Relaxed structures: NbCoNiSi2

Films of NbCoNiSi2 with (100) faces were cut to different thicknesses. Each has the bulk's composition, and bare surfaces. The in-plane lattice was held at the bulk's, and all atoms relaxed.

The (100) surface of NbCoNiSi2 (I-4m2), 3.6 Å film, relaxed in PBEsol (VASP):
10
Lattice="3.5574 0 0 0 9.9217 0 0 0 14.7786" pbc="T T F"
Si 1.779 8.659 6.162
Si 1.779 1.343 6.37
Ni 0 7.343 6.387
Co 0 2.603 6.659
Nb 1.779 4.856 7.201
Nb 0 9.817 7.578
Co 1.779 7.564 8.119
Ni 1.779 2.383 8.391
Si 0 6.304 8.409
Si 0 3.698 8.617

The (100) surface of NbCoNiSi2 (I-4m2), 7.1 Å film, relaxed in PBEsol (VASP):
20
Lattice="3.5574 0 0 0 9.9217 0 0 0 18.3357" pbc="T T F"
Ni 0 7.656 6.324
Si 1.779 8.94 6.271
Si 1.779 1.375 6.376
Co 0 2.594 6.77
Nb 1.779 4.488 6.89
Si 0 6.04 7.984
Co 1.779 7.366 7.965
Nb 0 0.122 8.227
Ni 1.779 2.314 8.496
Si 0 3.752 8.651
Si 1.779 8.713 9.685
Ni 0 7.275 9.84
Nb 1.779 5.083 10.108
Si 1.779 1.079 10.352
Co 0 2.406 10.37
Nb 0 9.449 11.446
Co 1.779 7.555 11.566
Ni 1.779 2.695 12.011
Si 0 6.336 11.96
Si 0 3.979 12.065
